Relaxed structures: LiGaSe2

In LiGaSe2, one Se atom in 16 (site 1 of 2) was replaced by Br, Sb or I. All runs used one cell of 32 atoms, in which the atoms and the lattice relaxed.

LiGaSe2 (Pna21), relaxed in PBEsol (GPAW):
{"group": "Pna2_1", "cell": {"a": 6.879, "b": 8.284, "c": 6.578}, "sites": [["Ga", "4a", 0.0732, 0.874, 0.6227], ["Li", "4a", 0.088, 0.3794, 0.6186], ["Se", "4a", 0.0662, 0.8796, 0.9919], ["Se", "4a", 0.0925, 0.3663, 0.0047]]}

Br substituting for Se (site 1 of 2) in LiGaSe2 (Pna21), 1 in 16, spin-polarized, relaxed in PBEsol (GPAW):
32
Lattice="-7.0297 -0.1067 -6.5836 7.0167 0.0322 -6.5697 -0.0894 -8.2818 -6.6233" pbc="T T T"
Se -0.567 -7.388 -16.548
Li -2.949 -7.397 -15.723
Li 0.46 -5.296 -15.624
Se -2.869 -7.206 -13.18
Se 0.455 -1.066 -13.165
Se 4.108 -7.184 -13.096
Se 0.617 -5.276 -13.084
Li -0.735 -3.212 -12.457
Ga 6.439 -7.17 -12.366
Ga -4.129 -5.279 -12.442
Ga -0.569 -7.275 -12.335
Ga 2.934 -5.211 -12.327
Se -4.22 -5.344 -9.992
Se -0.514 -7.25 -9.899
Se 3.011 -5.077 -9.907
Br -1.004 -3.198 -9.892
Se 3.148 -1.004 -9.941
Se -4.259 -1.212 -9.816
Li 0.603 -5.123 -9.161
Li -2.867 -7.261 -9.051
Ga -3.38 -3.317 -9.073
Ga 4.07 -3.048 -9.093
Ga 0.791 -1.079 -9.11
Se -3.087 -3.245 -6.685
Se 3.896 -3.113 -6.655
Se 0.59 -5.231 -6.629
Se 0.476 -0.994 -6.626
Li -4.103 -1.033 -5.899
Li -0.648 -3.117 -5.813
Li 2.833 -0.981 -5.781
Se -0.627 -3.068 -3.242
Ga 0.46 -1.049 -2.445

Sb substituting for Se (site 1 of 2) in LiGaSe2 (Pna21), 1 in 16, spin-polarized, relaxed in PBEsol (GPAW):
32
Lattice="-6.9693 -0.0643 -6.516 7.0059 -0.0111 -6.5536 -0.0137 -8.3751 -6.5819" pbc="T T T"
Se -0.451 -7.403 -16.39
Li -2.841 -7.47 -15.594
Li 0.588 -5.275 -15.609
Se -2.824 -7.264 -13.054
Se 0.745 -5.466 -13.096
Se 0.522 -1.041 -13.051
Se 4.176 -7.269 -13.049
Li -0.573 -3.336 -12.954
Ga -0.509 -7.384 -12.295
Ga 6.48 -7.302 -12.288
Ga 3.038 -5.266 -12.299
Ga -4.021 -5.309 -12.245
Sb -0.562 -3.251 -9.963
Se -0.538 -7.39 -9.865
Se 3.166 -5.179 -9.876
Se -4.068 -5.216 -9.835
Se -4.203 -1.148 -9.735
Se 2.9 -1.052 -9.731
Ga -2.998 -3.161 -9.062
Li -2.911 -7.306 -9.024
Li 0.864 -5.528 -9.044
Ga 3.974 -3.07 -8.99
Ga 0.547 -1.106 -9.015
Se -3.042 -3.214 -6.604
Se 3.892 -3.167 -6.554
Se 0.446 -1.058 -6.558
Se 0.638 -5.303 -6.543
Li 2.84 -0.976 -5.756
Li -0.651 -3.2 -5.705
Li -4.056 -1.035 -5.729
Se -0.686 -3.041 -3.116
Ga 0.487 -1.025 -2.424

I substituting for Se (site 1 of 2) in LiGaSe2 (Pna21), 1 in 16, spin-polarized, relaxed in PBEsol (GPAW):
32
Lattice="-7.0534 -0.11 -6.601 7.0637 0.0254 -6.6113 -0.0762 -8.3187 -6.6593" pbc="T T T"
Se -0.546 -7.42 -16.623
Li -2.922 -7.459 -15.775
Li 0.478 -5.326 -15.721
Se -2.864 -7.226 -13.226
Se 4.155 -7.225 -13.161
Se 0.667 -5.349 -13.179
Se 0.488 -1.052 -13.239
Li -0.706 -3.251 -12.782
Ga -4.136 -5.307 -12.476
Ga -0.559 -7.307 -12.381
Ga 6.488 -7.21 -12.427
Ga 2.974 -5.25 -12.397
Se -4.246 -5.372 -10.026
Se 3.098 -5.122 -9.976
I -0.88 -3.199 -9.99
Se 3.182 -1.009 -10.005
Se -0.53 -7.276 -9.943
Se -4.29 -1.216 -9.839
Li -2.881 -7.29 -9.081
Li 0.752 -5.304 -9.131
Ga -3.418 -3.333 -9.097
Ga 4.081 -3.06 -9.143
Ga 0.851 -1.016 -9.099
Se -3.116 -3.263 -6.703
Se 3.881 -3.126 -6.705
Se 0.597 -5.253 -6.626
Se 0.473 -0.996 -6.621
Li -4.116 -1.031 -5.925
Li -0.663 -3.132 -5.814
Li 2.847 -0.98 -5.79
Se -0.645 -3.066 -3.219
Ga 0.451 -1.03 -2.461
